Relaxed structures: Li2TaNbO6

One point defect at a time was put into Li2TaNbO6: Nb vacancy; Ta-on-Nb antisite. The perfect cell has 40 atoms. Its lattice was held, and the atoms relaxed.

A neutral Nb vacancy in Li2TaNbO6 (R-3), 40-atom cell, spin-polarized, relaxed in PBEsol (VASP):
{"group": "R-3", "cell": {"a": 10.331, "c": 13.729}, "sites": [["Li", "6c", 0, 0, 0.2865], ["Li", "18f", 0.018, 0.5034, 0.7148], ["Nb", "9e", 0, 0.5, 0], ["O", "18f", 0.002, 0.6914, 0.25], ["O", "18f", 0.003, 0.8129, 0.7473], ["O", "18f", 0.0191, 0.8563, 0.4128], ["O", "18f", 0.0303, 0.1816, 0.9225], ["Ta", "3b", 0, 0, 0.5], ["Ta", "9d", 0, 0.5, 0.5]]}

A neutral Ta-on-Nb antisite in Li2TaNbO6 (R-3), 40-atom cell, relaxed in PBEsol (VASP):
{"group": "R-3", "cell": {"a": 10.331, "c": 13.729}, "sites": [["Li", "6c", 0, 0, 0.2797], ["Li", "18f", 0.0006, 0.5003, 0.2793], ["Nb", "9e", 0, 0.5, 0], ["O", "18f", 0.0026, 0.3119, 0.7475], ["O", "18f", 0.0026, 0.8119, 0.7474], ["O", "18f", 0.0215, 0.8574, 0.4142], ["O", "18f", 0.0237, 0.1694, 0.919], ["Ta", "3a", 0, 0, 0], ["Ta", "3b", 0, 0, 0.5], ["Ta", "9d", 0, 0.5, 0.5]]}
